Relaxed structures: Cs2Ca2Cl5Br

In Cs2Ca2Cl5Br, every Cs atom was replaced by K or Rb. Each began in the structure of Cs2Ca2Cl5Br, and the atoms and the lattice relaxed within its symmetry.

Rb2Ca2Cl5Br (Cmmm), held on the lattice of Cs2Ca2Cl5Br, relaxed in PBEsol (VASP):
{"group": "Cmmm", "cell": {"a": 10.703, "b": 11.03, "c": 5.352}, "sites": [["Br", "2c", 0, 0.5, 0.5], ["Ca", "4j", 0, 0.2433, 0.5], ["Cl", "2d", 0, 0, 0.5], ["Cl", "4f", 0.25, 0.25, 0.5], ["Cl", "4i", 0, 0.2295, 0], ["Rb", "4g", 0.2349, 0, 0]]}
